Relaxed structures: MgInCl3

One point defect at a time was put into MgInCl3: Cl vacancy; Mg-on-In antisite; Cl-on-In antisite. The perfect cell has 40 atoms. Its lattice was held, and the atoms relaxed.

MgInCl3 (Pm-3m), relaxed in r2SCAN:
{"group": "Pm-3m", "cell": {"a": 4.973}, "sites": [["Cl", "3d", 0, 0, 0.5], ["In", "1b", 0.5, 0.5, 0.5], ["Mg", "1a", 0, 0, 0]]}

A neutral Cl vacancy in MgInCl3 (Pm-3m), 40-atom cell, relaxed in r2SCAN:
{"group": "P4/mmm", "cell": {"a": 9.947, "c": 9.947}, "sites": [["Cl", "1b", 0, 0, 0.5], ["Cl", "1c", 0.5, 0.5, 0], ["Cl", "1d", 0.5, 0.5, 0.5], ["Cl", "2e", 0, 0.5, 0.5], ["Cl", "2f", 0, 0.5, 0], ["Cl", "8s", 0, 0.2474, 0.2421], ["Cl", "8t", 0.2496, 0.5, 0.2571], ["In", "4j", 0.2326, 0.2326, 0], ["In", "4k", 0.2637, 0.2637, 0.5], ["Mg", "2g", 0, 0, 0.26], ["Mg", "2h", 0.5, 0.5, 0.2432], ["Mg", "4i", 0, 0.5, 0.2496]]}

A neutral Cl vacancy in MgInCl3 (Pm-3m), 40-atom cell, relaxed in PBEsol:
{"group": "P4/mmm", "cell": {"a": 9.851, "c": 9.851}, "sites": [["Cl", "1b", 0, 0, 0.5], ["Cl", "1c", 0.5, 0.5, 0], ["Cl", "1d", 0.5, 0.5, 0.5], ["Cl", "2e", 0, 0.5, 0.5], ["Cl", "2f", 0, 0.5, 0], ["Cl", "8s", 0, 0.2457, 0.232], ["Cl", "8t", 0.2501, 0.5, 0.253], ["In", "4j", 0.256, 0.256, 0], ["In", "4k", 0.2593, 0.2593, 0.5], ["Mg", "2g", 0, 0, 0.2611], ["Mg", "2h", 0.5, 0.5, 0.2487], ["Mg", "4i", 0, 0.5, 0.2486]]}

A neutral Mg-on-In antisite in MgInCl3 (Pm-3m), 40-atom cell, spin-polarized, relaxed in r2SCAN (doubtful: the cell's symmetry or starting geometry may have kept it from a lower structure):
{"group": "Pm-3m", "cell": {"a": 9.947}, "sites": [["Cl", "12i", 0, 0.2491, 0.2491], ["Cl", "12j", 0.2498, 0.2498, 0.5], ["In", "1b", 0.5, 0.5, 0.5], ["In", "3c", 0, 0.5, 0.5], ["In", "3d", 0, 0, 0.5], ["Mg", "1a", 0, 0, 0], ["Mg", "8g", 0.2499, 0.2499, 0.2499]]}

A neutral Mg-on-In antisite in MgInCl3 (Pm-3m), 40-atom cell, spin-polarized, relaxed in PBEsol (doubtful: the cell's symmetry or starting geometry may have kept it from a lower structure):
{"group": "Pm-3m", "cell": {"a": 9.851}, "sites": [["Cl", "12i", 0, 0.2486, 0.2486], ["Cl", "12j", 0.2497, 0.2497, 0.5], ["In", "1b", 0.5, 0.5, 0.5], ["In", "3c", 0, 0.5, 0.5], ["In", "3d", 0, 0, 0.5], ["Mg", "1a", 0, 0, 0], ["Mg", "8g", 0.2498, 0.2498, 0.2498]]}

A neutral Cl-on-In antisite in MgInCl3 (Pm-3m), 40-atom cell, spin-polarized, relaxed in r2SCAN (doubtful: the cell's symmetry or starting geometry may have kept it from a lower structure):
{"group": "Pm-3m", "cell": {"a": 9.947}, "sites": [["Cl", "1a", 0, 0, 0], ["Cl", "12i", 0, 0.2617, 0.2617], ["Cl", "12j", 0.2538, 0.2538, 0.5], ["In", "1b", 0.5, 0.5, 0.5], ["In", "3c", 0, 0.5, 0.5], ["In", "3d", 0, 0, 0.5], ["Mg", "8g", 0.2483, 0.2483, 0.2483]]}

A neutral Cl-on-In antisite in MgInCl3 (Pm-3m), 40-atom cell, spin-polarized, relaxed in PBEsol (doubtful):
{"group": "Pm-3m", "cell": {"a": 9.851}, "sites": [["Cl", "1a", 0, 0, 0], ["Cl", "12i", 0, 0.2628, 0.2628], ["Cl", "12j", 0.2542, 0.2542, 0.5], ["In", "1b", 0.5, 0.5, 0.5], ["In", "3c", 0, 0.5, 0.5], ["In", "3d", 0, 0, 0.5], ["Mg", "8g", 0.2484, 0.2484, 0.2484]]}
